Relaxed structures: Ca5Zn2Al

One point defect at a time was put into Ca5Zn2Al: Al vacancy; Zn-on-Al antisite; Al-on-Zn antisite. The perfect cell has 32 atoms. Its lattice was held, and the atoms relaxed.

Ca5Zn2Al (Fmmm), relaxed in r2SCAN:
{"group": "Fmmm", "cell": {"a": 11.196, "b": 11.196, "c": 15.221}, "sites": [["Al", "8f", 0.25, 0.25, 0.25], ["Ca", "8e", 0.25, 0.25, 0], ["Ca", "16m", 0, 0.1765, 0.3538], ["Ca", "16n", 0.1762, 0, 0.1463], ["Zn", "8g", 0.11, 0, 0.5], ["Zn", "8h", 0, 0.1102, 0]]}

Ca5Zn2Al (Fmmm), relaxed in PBEsol:
{"group": "Fmmm", "cell": {"a": 11.094, "b": 11.094, "c": 14.92}, "sites": [["Al", "8f", 0.25, 0.25, 0.25], ["Ca", "8e", 0.25, 0.25, 0], ["Ca", "16m", 0, 0.1745, 0.1464], ["Ca", "16n", 0.1742, 0, 0.3535], ["Zn", "8g", 0.1125, 0, 0], ["Zn", "8h", 0, 0.1129, 0.5]]}

Ca5Zn2Al (Fmmm), relaxed in r2SCAN+D3(BJ):
{"group": "Fmmm", "cell": {"a": 11.11, "b": 11.11, "c": 15.104}, "sites": [["Al", "8f", 0.25, 0.25, 0.25], ["Ca", "8e", 0.25, 0.25, 0], ["Ca", "16m", 0, 0.1761, 0.3535], ["Ca", "16n", 0.1759, 0, 0.1466], ["Zn", "8g", 0.1106, 0, 0.5], ["Zn", "8h", 0, 0.1109, 0]]}

A neutral Al vacancy in Ca5Zn2Al (Fmmm), 32-atom cell, relaxed in r2SCAN:
{"group": "C222", "cell": {"a": 11.196, "b": 15.221, "c": 11.196}, "sites": [["Al", "2b", 0, 0.5, 0], ["Al", "2c", 0, 0.5, 0.5], ["Al", "2d", 0, 0, 0.5], ["Ca", "4g", 0, 0.2648, 0], ["Ca", "4h", 0, 0.2535, 0.5], ["Ca", "8l", 0.0761, 0.1076, 0.2525], ["Ca", "8l", 0.079, 0.3988, 0.2519], ["Ca", "8l", 0.2476, 0.1058, 0.9238], ["Ca", "8l", 0.2491, 0.1031, 0.5783], ["Zn", "4k", 0.25, 0.25, 0.1373], ["Zn", "4k", 0.25, 0.25, 0.3639], ["Zn", "8l", 0.137, 0.2492, 0.7521]]}

A neutral Al vacancy in Ca5Zn2Al (Fmmm), 32-atom cell, relaxed in PBEsol:
{"group": "C222", "cell": {"a": 11.094, "b": 14.92, "c": 11.094}, "sites": [["Al", "2b", 0, 0.5, 0], ["Al", "2c", 0, 0.5, 0.5], ["Al", "2d", 0, 0, 0.5], ["Ca", "4g", 0, 0.2651, 0], ["Ca", "4h", 0, 0.2529, 0.5], ["Ca", "8l", 0.0771, 0.1073, 0.2517], ["Ca", "8l", 0.0804, 0.3989, 0.2518], ["Ca", "8l", 0.2472, 0.1055, 0.9223], ["Ca", "8l", 0.2492, 0.1029, 0.5794], ["Zn", "4k", 0.25, 0.25, 0.1348], ["Zn", "4k", 0.25, 0.25, 0.3658], ["Zn", "8l", 0.135, 0.2499, 0.7516]]}

A neutral Al vacancy in Ca5Zn2Al (Fmmm), 32-atom cell, relaxed in r2SCAN+D3(BJ):
{"group": "C222", "cell": {"a": 11.11, "b": 15.104, "c": 11.11}, "sites": [["Al", "2b", 0, 0.5, 0], ["Al", "2c", 0, 0.5, 0.5], ["Al", "2d", 0, 0, 0.5], ["Ca", "4g", 0, 0.2655, 0], ["Ca", "4h", 0, 0.2528, 0.5], ["Ca", "8l", 0.0763, 0.107, 0.2513], ["Ca", "8l", 0.0793, 0.3991, 0.252], ["Ca", "8l", 0.2466, 0.1052, 0.9237], ["Ca", "8l", 0.2493, 0.1028, 0.5787], ["Zn", "4k", 0.25, 0.25, 0.1366], ["Zn", "4k", 0.25, 0.25, 0.3643], ["Zn", "8l", 0.1365, 0.2493, 0.7521]]}

A neutral Zn-on-Al antisite in Ca5Zn2Al (Fmmm), 32-atom cell, relaxed in r2SCAN:
{"group": "C222", "cell": {"a": 11.196, "b": 15.221, "c": 11.196}, "sites": [["Al", "2b", 0, 0.5, 0], ["Al", "2c", 0, 0.5, 0.5], ["Al", "2d", 0, 0, 0.5], ["Ca", "4g", 0, 0.257, 0], ["Ca", "4h", 0, 0.2509, 0.5], ["Ca", "8l", 0.0737, 0.1045, 0.2483], ["Ca", "8l", 0.077, 0.3979, 0.2506], ["Ca", "8l", 0.2467, 0.1038, 0.9262], ["Ca", "8l", 0.2492, 0.1033, 0.5762], ["Zn", "2a", 0, 0, 0], ["Zn", "4k", 0.25, 0.25, 0.139], ["Zn", "4k", 0.25, 0.25, 0.3617], ["Zn", "8l", 0.1388, 0.2501, 0.7511]]}

A neutral Zn-on-Al antisite in Ca5Zn2Al (Fmmm), 32-atom cell, relaxed in PBEsol:
{"group": "C222", "cell": {"a": 11.094, "b": 14.92, "c": 11.094}, "sites": [["Al", "2b", 0, 0.5, 0], ["Al", "2c", 0, 0.5, 0.5], ["Al", "2d", 0, 0, 0.5], ["Ca", "4g", 0, 0.2577, 0], ["Ca", "4h", 0, 0.2511, 0.5], ["Ca", "8l", 0.0752, 0.1044, 0.248], ["Ca", "8l", 0.0789, 0.3981, 0.2507], ["Ca", "8l", 0.2463, 0.1036, 0.9244], ["Ca", "8l", 0.2492, 0.1031, 0.5777], ["Zn", "2a", 0, 0, 0], ["Zn", "4k", 0.25, 0.25, 0.1364], ["Zn", "4k", 0.25, 0.25, 0.3641], ["Zn", "8l", 0.1365, 0.2504, 0.7509]]}

A neutral Zn-on-Al antisite in Ca5Zn2Al (Fmmm), 32-atom cell, relaxed in r2SCAN+D3(BJ):
{"group": "C222", "cell": {"a": 11.11, "b": 15.104, "c": 11.11}, "sites": [["Al", "2b", 0, 0.5, 0], ["Al", "2c", 0, 0.5, 0.5], ["Al", "2d", 0, 0, 0.5], ["Ca", "4g", 0, 0.2573, 0], ["Ca", "4h", 0, 0.2508, 0.5], ["Ca", "8l", 0.0739, 0.1042, 0.248], ["Ca", "8l", 0.0774, 0.3982, 0.2506], ["Ca", "8l", 0.2465, 0.1034, 0.9259], ["Ca", "8l", 0.2492, 0.1029, 0.5765], ["Zn", "2a", 0, 0, 0], ["Zn", "4k", 0.25, 0.25, 0.1384], ["Zn", "4k", 0.25, 0.25, 0.3623], ["Zn", "8l", 0.1383, 0.2502, 0.751]]}

A neutral Al-on-Zn antisite in Ca5Zn2Al (Fmmm), 32-atom cell, relaxed in r2SCAN:
{"group": "Cmm2", "cell": {"a": 11.196, "b": 15.221, "c": 11.196}, "sites": [["Al", "2b", 0, 0.5, 0.8615], ["Al", "4c", 0.25, 0.25, 0.0003], ["Al", "4c", 0.25, 0.25, 0.5], ["Ca", "4d", 0.2483, 0, 0.0002], ["Ca", "4d", 0.2499, 0, 0.4997], ["Ca", "4e", 0, 0.1461, 0.5732], ["Ca", "4e", 0, 0.1467, 0.9266], ["Ca", "4e", 0, 0.3535, 0.4253], ["Ca", "4e", 0, 0.3536, 0.0741], ["Ca", "8f", 0.1759, 0.1466, 0.2499], ["Ca", "8f", 0.1763, 0.3533, 0.7509], ["Zn", "2a", 0, 0, 0.1403], ["Zn", "2a", 0, 0, 0.3604], ["Zn", "2b", 0, 0.5, 0.6359], ["Zn", "4d", 0.1092, 0, 0.7493], ["Zn", "4d", 0.1106, 0.5, 0.2504]]}

A neutral Al-on-Zn antisite in Ca5Zn2Al (Fmmm), 32-atom cell, relaxed in PBEsol:
{"group": "Cmm2", "cell": {"a": 11.094, "b": 14.92, "c": 11.094}, "sites": [["Al", "2b", 0, 0.5, 0.8643], ["Al", "4c", 0.25, 0.25, 0.0004], ["Al", "4c", 0.25, 0.25, 0.4997], ["Ca", "4d", 0.2487, 0, 0], ["Ca", "4d", 0.2496, 0.5, 0.4999], ["Ca", "4e", 0, 0.1462, 0.575], ["Ca", "4e", 0, 0.1469, 0.9244], ["Ca", "4e", 0, 0.3531, 0.0764], ["Ca", "4e", 0, 0.3534, 0.4237], ["Ca", "8f", 0.174, 0.1467, 0.25], ["Ca", "8f", 0.1742, 0.3528, 0.7506], ["Zn", "2a", 0, 0, 0.1374], ["Zn", "2a", 0, 0, 0.3631], ["Zn", "2b", 0, 0.5, 0.6346], ["Zn", "4d", 0.1118, 0, 0.7494], ["Zn", "4d", 0.113, 0.5, 0.2503]]}

A neutral Al-on-Zn antisite in Ca5Zn2Al (Fmmm), 32-atom cell, relaxed in r2SCAN+D3(BJ):
{"group": "Cmm2", "cell": {"a": 11.11, "b": 15.104, "c": 11.11}, "sites": [["Al", "2b", 0, 0.5, 0.862], ["Al", "4c", 0.25, 0.25, 0.0004], ["Al", "4c", 0.25, 0.25, 0.5], ["Ca", "4d", 0.2482, 0, 0.0002], ["Ca", "4d", 0.2499, 0.5, 0.4997], ["Ca", "4e", 0, 0.1464, 0.5736], ["Ca", "4e", 0, 0.147, 0.9262], ["Ca", "4e", 0, 0.3531, 0.4249], ["Ca", "4e", 0, 0.3531, 0.0746], ["Ca", "8f", 0.1757, 0.1469, 0.25], ["Ca", "8f", 0.1759, 0.3528, 0.7508], ["Zn", "2a", 0, 0, 0.1397], ["Zn", "2a", 0, 0, 0.3611], ["Zn", "2b", 0, 0.5, 0.6354], ["Zn", "4d", 0.1099, 0, 0.7493], ["Zn", "4d", 0.1112, 0.5, 0.2504]]}
